Crystal record: TaPtS2Se2 (P-3m1)

TaPtS2Se2 was built from VPtS2Se2 (P-3m1; itself made from PtS2 by substitution) by replacing V by Ta.

How was it computed?
We optimised the atoms and lattice with plane-wave PBE+D3(BJ) in GPAW, keeping the symmetry.

Computing times, on virtual CPUs of a shared server
Method | k-points | One run
PBE+D3(BJ) (GPAW) | 12×12×4 | 3.2 min on 2 CPUs
MS2 (VASP) | 12×12×4 | not given
One run is the wall time to compute the 6-atom cell from scratch, at fixed geometry with those k-points, plus any analysis of its bands, orbitals and charges, which differs between methods.

The density of states is a broadened average over interpolated bands, and can be 20% or more from the value at the Fermi level itself. The formation energy's elemental references include the S8 molecule.

Where are the atoms?
The crystal is trigonal (P-3m1). Its primitive cell in extended XYZ format, in Å:
6
Lattice="3.5121 0 0 -1.756 3.0416 0 0 0 11.0246" pbc="T T T"
S 0 2.028 1.251
S 1.756 1.014 9.773
Ta 0 0 5.512
Se 1.756 1.014 3.876
Se 0 2.028 7.148
Pt 0 0 0

What does the calculation predict?
Method | Formation energy (eV/atom) | Volume per atom (Å³) | Density of states at E_F (states/eV per atom)
PBE+D3(BJ) | −0.619 | 19.63 | 0.34

It has no band gap in PBE+D3(BJ), and the states at the Fermi level are mainly Ta d.